Relaxed structures: In3Ga2N5

In In3Ga2N5, one N atom in 15 (site 2 of 5) was replaced by Si or S. All runs used one cell of 30 atoms, in which the atoms and the lattice relaxed.

In3Ga2N5 (Cm), relaxed in r2SCAN (VASP):
{"group": "Cm", "cell": {"a": 5.879, "b": 3.395, "c": 14.108, "beta": 97.99}, "sites": [["Ga", "2a", 0.0977, 0.5, 0.7928], ["Ga", "2a", 0.2034, 0, 0.6109], ["In", "2a", 0.3042, 0.5, 0.4127], ["In", "2a", 0.4002, 0, 0.2003], ["In", "2a", 0.4962, 0.5, 0.9881], ["N", "2a", 0.0473, 0, 0.1418], ["N", "2a", 0.1436, 0.5, 0.9304], ["N", "2a", 0.2501, 0, 0.7502], ["N", "2a", 0.3559, 0.5, 0.5686], ["N", "2a", 0.4513, 0, 0.3541]]}

Si substituting for N (site 2 of 5) in In3Ga2N5 (Cm), 1 in 15, spin-polarized, relaxed in r2SCAN (VASP):
30
Lattice="0.0007 -5.9263 0.0001 -5.1313 -2.9626 0.0003 -1.7099 -0.9872 -14.3289" pbc="T T T"
In -5.131 -6.875 -14.093
In -3.387 -3.97 -14.094
In -1.74 -1.005 -14.094
N -1.686 -4.951 -13.295
N -5.13 -4.911 -13.295
N -3.443 -1.988 -13.306
Ga -5.131 -4.93 -11.372
Ga -1.703 -4.943 -11.372
Ga -3.428 -1.979 -11.385
N -3.421 -5.935 -10.79
N -5.124 -2.958 -10.776
N -1.718 -2.959 -10.79
Ga -3.422 -5.936 -8.846
Ga -5.124 -2.958 -8.838
Ga -1.72 -2.959 -8.847
N -5.16 -6.896 -8.255
N -3.421 -3.985 -8.255
N -1.684 -0.972 -8.255
In -5.278 -6.828 -6.082
In -3.42 -4.121 -6.082
In -1.565 -0.904 -6.082
N -5.131 -4.937 -5.082
N -1.709 -4.939 -5.082
Si -3.423 -1.976 -4.887
In -5.129 -4.937 -2.862
In -1.708 -4.938 -2.862
In -3.418 -1.973 -2.443
N -3.419 -5.835 -1.916
N -5.206 -3.006 -1.915
N -1.631 -3.007 -1.916

Si substituting for N (site 2 of 5) in In3Ga2N5 (Cm), 1 in 15, spin-polarized, relaxed in PBEsol (VASP):
30
Lattice="0.0017 -5.9048 0.0003 -5.1111 -2.9509 0.0006 -1.7024 -0.9829 -14.301" pbc="T T T"
In -5.11 -6.847 -14.068
In -3.371 -3.956 -14.068
In -1.734 -1.001 -14.068
N -5.109 -4.89 -13.266
N -1.676 -4.934 -13.267
N -3.431 -1.981 -13.278
Ga -3.414 -1.971 -11.361
Ga -5.109 -4.91 -11.347
Ga -1.694 -4.924 -11.347
N -3.405 -5.912 -10.769
N -5.102 -2.946 -10.753
N -1.71 -2.947 -10.769
Ga -3.406 -5.914 -8.827
Ga -5.101 -2.945 -8.817
Ga -1.712 -2.947 -8.828
N -5.138 -6.869 -8.241
N -3.405 -3.969 -8.241
N -1.677 -0.968 -8.242
In -5.252 -6.802 -6.073
In -3.404 -4.101 -6.074
In -1.566 -0.904 -6.076
N -5.113 -4.915 -5.073
N -1.7 -4.924 -5.073
Si -3.412 -1.97 -4.864
In -5.109 -4.917 -2.864
In -1.7 -4.92 -2.865
In -3.405 -1.966 -2.426
N -3.405 -5.809 -1.912
N -5.189 -2.996 -1.911
N -1.621 -2.998 -1.912

S substituting for N (site 2 of 5) in In3Ga2N5 (Cm), 1 in 15, relaxed in r2SCAN (VASP):
30
Lattice="-0.0004 -5.9512 -0.0001 -5.1545 -2.9759 -0.0002 -1.7186 -0.9922 -14.2189" pbc="T T T"
In -5.156 -6.913 -13.989
In -3.411 -3.984 -13.989
In -1.745 -1.007 -13.988
N -1.702 -4.97 -13.209
N -5.155 -4.94 -13.209
N -3.454 -1.994 -13.214
Ga -5.155 -4.954 -11.28
Ga -1.714 -4.963 -11.28
Ga -3.443 -1.988 -11.286
N -3.437 -5.956 -10.702
N -5.151 -2.974 -10.692
N -1.722 -2.974 -10.701
Ga -3.435 -5.958 -8.759
Ga -5.146 -2.971 -8.754
Ga -1.724 -2.971 -8.759
N -5.162 -6.937 -8.162
N -3.435 -3.977 -8.162
N -1.709 -0.987 -8.162
In -5.364 -6.823 -6.017
In -3.437 -4.21 -6.017
In -1.51 -0.872 -6.017
N -5.155 -4.96 -5.03
N -1.719 -4.96 -5.03
S -3.437 -1.984 -4.946
In -5.155 -4.96 -2.83
In -1.719 -4.96 -2.83
In -3.437 -1.984 -2.426
N -3.437 -5.888 -1.947
N -5.21 -3.008 -1.946
N -1.663 -3.008 -1.946

S substituting for N (site 2 of 5) in In3Ga2N5 (Cm), 1 in 15, relaxed in PBEsol (VASP):
30
Lattice="-0.0009 -5.932 -0.0006 -5.1385 -2.9667 -0.0012 -1.7153 -0.9903 -14.1815" pbc="T T T"
In -5.142 -6.892 -13.956
In -3.402 -3.972 -13.955
In -1.74 -1.005 -13.954
N -1.698 -4.955 -13.173
N -5.141 -4.925 -13.174
N -3.445 -1.989 -13.179
Ga -3.433 -1.982 -11.255
Ga -5.14 -4.939 -11.249
Ga -1.71 -4.947 -11.248
N -3.428 -5.938 -10.673
N -5.136 -2.965 -10.663
N -1.719 -2.965 -10.673
Ga -3.428 -5.941 -8.734
Ga -5.133 -2.964 -8.728
Ga -1.721 -2.963 -8.733
N -5.149 -6.916 -8.143
N -3.427 -3.966 -8.143
N -1.707 -0.985 -8.142
In -5.347 -6.803 -6.004
In -3.428 -4.195 -6.003
In -1.51 -0.872 -6.002
N -5.141 -4.945 -5.017
N -1.715 -4.945 -5.017
S -3.428 -1.979 -4.929
In -5.139 -4.944 -2.828
In -1.713 -4.944 -2.827
In -3.425 -1.978 -2.42
N -3.426 -5.866 -1.943
N -5.195 -2.999 -1.943
N -1.655 -2.999 -1.943
